Relaxed structures: GaScAl2O6

In GaScAl2O6, one O atom in 24 (next to 2 Al and 1 Sc) was replaced by N, F or P. All runs used one cell of 40 atoms, in which the atoms and the lattice relaxed.

GaScAl2O6 (Imm2), relaxed in r2SCAN (VASP):
{"group": "Imm2", "cell": {"a": 5.174, "b": 7.415, "c": 4.861}, "sites": [["Al", "4d", 0, 0.2454, 0.5022], ["Ga", "2b", 0, 0.5, 0.9507], ["O", "2a", 0, 0, 0.6327], ["O", "2b", 0, 0.5, 0.3371], ["O", "8e", 0.2408, 0.3253, 0.7603], ["Sc", "2a", 0, 0, 0.0339]]}

N substituting for O (next to 2 Al and 1 Sc) in GaScAl2O6 (Imm2), 1 in 24, spin-polarized, relaxed in r2SCAN (VASP):
{"group": "Fmm2", "cell": {"a": 10.363, "b": 14.955, "c": 9.715}, "sites": [["Al", "8c", 0, 0.121, 0.2539], ["Al", "8c", 0, 0.1258, 0.7497], ["Al", "16e", 0.2481, 0.1285, 0.001], ["Ga", "8c", 0, 0.2489, 0.4749], ["Ga", "8d", 0.2492, 0, 0.223], ["N", "4a", 0, 0, 0.8123], ["O", "4a", 0, 0, 0.3225], ["O", "8b", 0.25, 0.25, 0.0665], ["O", "8c", 0, 0.2492, 0.668], ["O", "8d", 0.2403, 0, 0.9157], ["O", "16e", 0.1205, 0.1648, 0.8798], ["O", "16e", 0.1211, 0.1623, 0.3801], ["O", "16e", 0.1291, 0.0874, 0.1313], ["O", "16e", 0.1314, 0.0881, 0.6284], ["Sc", "4a", 0, 0, 0.0194], ["Sc", "4a", 0, 0, 0.5258], ["Sc", "8b", 0.25, 0.25, 0.2672]]}

N substituting for O (next to 2 Al and 1 Sc) in GaScAl2O6 (Imm2), 1 in 24, spin-polarized, relaxed in PBEsol (VASP):
{"group": "Fmm2", "cell": {"a": 10.358, "b": 14.986, "c": 9.718}, "sites": [["Al", "8c", 0, 0.1211, 0.2538], ["Al", "8c", 0, 0.1255, 0.75], ["Al", "16e", 0.248, 0.1287, 0.0009], ["Ga", "8c", 0, 0.2488, 0.4755], ["Ga", "8d", 0.2497, 0, 0.2233], ["N", "4a", 0, 0, 0.8132], ["O", "4a", 0, 0, 0.3243], ["O", "8b", 0.25, 0.25, 0.0676], ["O", "8c", 0, 0.2494, 0.668], ["O", "8d", 0.2391, 0, 0.9154], ["O", "16e", 0.1208, 0.1654, 0.8794], ["O", "16e", 0.1215, 0.1628, 0.3795], ["O", "16e", 0.1288, 0.0869, 0.1309], ["O", "16e", 0.131, 0.0878, 0.6277], ["Sc", "4a", 0, 0, 0.0191], ["Sc", "4a", 0, 0, 0.5269], ["Sc", "8b", 0.25, 0.25, 0.2678]]}

F substituting for O (next to 2 Al and 1 Sc) in GaScAl2O6 (Imm2), 1 in 24, relaxed in r2SCAN (VASP):
{"group": "Fmm2", "cell": {"a": 10.355, "b": 14.865, "c": 9.78}, "sites": [["Al", "8c", 0, 0.1225, 0.253], ["Al", "8c", 0, 0.135, 0.7419], ["Al", "16e", 0.2496, 0.127, 0.0013], ["F", "4a", 0, 0, 0.8147], ["Ga", "8c", 0, 0.2491, 0.9754], ["Ga", "8d", 0.2468, 0, 0.2277], ["O", "4a", 0, 0, 0.3162], ["O", "8b", 0.25, 0.25, 0.066], ["O", "8c", 0, 0.248, 0.1703], ["O", "8d", 0.2439, 0, 0.9221], ["O", "16e", 0.1202, 0.1617, 0.8777], ["O", "16e", 0.1215, 0.1622, 0.3799], ["O", "16e", 0.1276, 0.0874, 0.631], ["O", "16e", 0.1282, 0.0877, 0.1299], ["Sc", "4a", 0, 0, 0.0233], ["Sc", "4a", 0, 0, 0.5182], ["Sc", "8b", 0.25, 0.25, 0.2677]]}

F substituting for O (next to 2 Al and 1 Sc) in GaScAl2O6 (Imm2), 1 in 24, relaxed in PBEsol (VASP):
{"group": "Fmm2", "cell": {"a": 10.356, "b": 14.902, "c": 9.783}, "sites": [["Al", "8c", 0, 0.1227, 0.2529], ["Al", "8c", 0, 0.1352, 0.7417], ["Al", "16e", 0.2496, 0.1269, 0.0013], ["F", "4a", 0, 0, 0.8164], ["Ga", "8c", 0, 0.2492, 0.9758], ["Ga", "8d", 0.2466, 0, 0.2285], ["O", "4a", 0, 0, 0.3175], ["O", "8b", 0.25, 0.25, 0.0673], ["O", "8c", 0, 0.2476, 0.1703], ["O", "8d", 0.2437, 0, 0.9224], ["O", "16e", 0.1207, 0.1621, 0.8771], ["O", "16e", 0.1221, 0.1626, 0.3792], ["O", "16e", 0.1271, 0.0869, 0.6304], ["O", "16e", 0.1275, 0.0872, 0.1292], ["Sc", "4a", 0, 0, 0.0239], ["Sc", "4a", 0, 0, 0.5189], ["Sc", "8b", 0.25, 0.25, 0.2684]]}

P substituting for O (next to 2 Al and 1 Sc) in GaScAl2O6 (Imm2), 1 in 24, spin-polarized, relaxed in r2SCAN (VASP):
{"group": "Fmm2", "cell": {"a": 10.4, "b": 15.326, "c": 9.826}, "sites": [["Al", "8c", 0, 0.1259, 0.2574], ["Al", "8c", 0, 0.1366, 0.7393], ["Al", "16e", 0.248, 0.1302, 0.9996], ["Ga", "8c", 0, 0.2499, 0.972], ["Ga", "8d", 0.24, 0, 0.7232], ["O", "4a", 0, 0, 0.3132], ["O", "8b", 0.25, 0.25, 0.0667], ["O", "8c", 0, 0.2487, 0.1644], ["O", "8d", 0.2482, 0, 0.415], ["O", "16e", 0.1203, 0.1643, 0.3805], ["O", "16e", 0.1229, 0.1691, 0.8755], ["O", "16e", 0.1289, 0.0894, 0.6209], ["O", "16e", 0.1339, 0.0909, 0.1374], ["P", "4a", 0, 0, 0.8344], ["Sc", "4a", 0, 0, 0.0712], ["Sc", "4a", 0, 0, 0.5168], ["Sc", "8b", 0.25, 0.25, 0.2664]]}

P substituting for O (next to 2 Al and 1 Sc) in GaScAl2O6 (Imm2), 1 in 24, spin-polarized, relaxed in PBEsol (VASP):
{"group": "Fmm2", "cell": {"a": 10.388, "b": 15.345, "c": 9.832}, "sites": [["Al", "8c", 0, 0.1259, 0.2575], ["Al", "8c", 0, 0.1368, 0.7387], ["Al", "16e", 0.2475, 0.13, 0.9994], ["Ga", "8c", 0, 0.2499, 0.9723], ["Ga", "8d", 0.2388, 0, 0.7237], ["O", "4a", 0, 0, 0.3148], ["O", "8b", 0.25, 0.25, 0.0677], ["O", "8c", 0, 0.2482, 0.1642], ["O", "8d", 0.2496, 0, 0.4153], ["O", "16e", 0.1207, 0.1649, 0.3803], ["O", "16e", 0.1231, 0.1693, 0.8748], ["O", "16e", 0.1283, 0.0891, 0.62], ["O", "16e", 0.1339, 0.0904, 0.1378], ["P", "4a", 0, 0, 0.835], ["Sc", "4a", 0, 0, 0.0717], ["Sc", "4a", 0, 0, 0.5175], ["Sc", "8b", 0.25, 0.25, 0.2667]]}
